Relaxed structures: La2OSe2

Biaxial strain was applied to La2OSe2 in the (001) plane. Positive strain is tensile. Indices refer to the conventional cell of the ordered crystal (P21/c). The atoms and the rest of the lattice relaxed, so that the only stress is the imposed one.

La2OSe2 (P21/c), relaxed in PBEsol (VASP):
{"group": "P2_1/c", "cell": {"a": 8.881, "b": 7.395, "c": 7.362, "beta": 99.59}, "sites": [["La", "4e", 0.1425, 0.5533, 0.7552], ["La", "4e", 0.4236, 0.143, 0.6782], ["O", "4e", 0.3857, 0.0848, 0.3511], ["Se", "4e", 0.0787, 0.2244, 0.5272], ["Se", "4e", 0.3232, 0.6353, 0.4407]]}

La2OSe2 (P21/c), -1.6% biaxial strain in the (001) plane, relaxed in PBEsol (VASP):
{"group": "P2_1/c", "cell": {"a": 8.739, "b": 7.277, "c": 7.463, "beta": 99.53}, "sites": [["La", "4e", 0.1403, 0.5548, 0.7543], ["La", "4e", 0.422, 0.1439, 0.6752], ["O", "4e", 0.3857, 0.0851, 0.35], ["Se", "4e", 0.079, 0.2239, 0.5258], ["Se", "4e", 0.3211, 0.632, 0.4411]]}

La2OSe2 (P21/c), -0.8% biaxial strain in the (001) plane, relaxed in PBEsol (VASP):
{"group": "P2_1/c", "cell": {"a": 8.81, "b": 7.336, "c": 7.411, "beta": 99.55}, "sites": [["La", "4e", 0.1414, 0.5541, 0.7548], ["La", "4e", 0.4227, 0.1432, 0.6769], ["O", "4e", 0.3857, 0.085, 0.3505], ["Se", "4e", 0.079, 0.2242, 0.5265], ["Se", "4e", 0.3224, 0.634, 0.4412]]}

La2OSe2 (P21/c), +0.8% biaxial strain in the (001) plane, relaxed in PBEsol (VASP):
{"group": "P2_1/c", "cell": {"a": 8.952, "b": 7.454, "c": 7.315, "beta": 99.63}, "sites": [["La", "4e", 0.1435, 0.5524, 0.7557], ["La", "4e", 0.4245, 0.1427, 0.6795], ["O", "4e", 0.3856, 0.0847, 0.3518], ["Se", "4e", 0.0784, 0.2246, 0.5277], ["Se", "4e", 0.324, 0.6364, 0.44]]}

La2OSe2 (P21/c), +1.6% biaxial strain in the (001) plane, relaxed in PBEsol (VASP):
{"group": "P2_1/c", "cell": {"a": 9.023, "b": 7.513, "c": 7.27, "beta": 99.67}, "sites": [["La", "4e", 0.1445, 0.5515, 0.7562], ["La", "4e", 0.4255, 0.1424, 0.6809], ["O", "4e", 0.3856, 0.0846, 0.3525], ["Se", "4e", 0.0779, 0.2248, 0.5282], ["Se", "4e", 0.3247, 0.6375, 0.4392]]}

La2OSe2 (P21/c), +1.6% biaxial strain in the (001) plane, other dimensions held, relaxed in PBEsol (VASP):
{"group": "P2_1/c", "cell": {"a": 9.023, "b": 7.513, "c": 7.365, "beta": 99.73}, "sites": [["La", "4e", 0.1446, 0.551, 0.756], ["La", "4e", 0.4256, 0.1429, 0.6788], ["O", "4e", 0.3857, 0.0844, 0.3522], ["Se", "4e", 0.0778, 0.2244, 0.5284], ["Se", "4e", 0.3247, 0.6369, 0.4392]]}
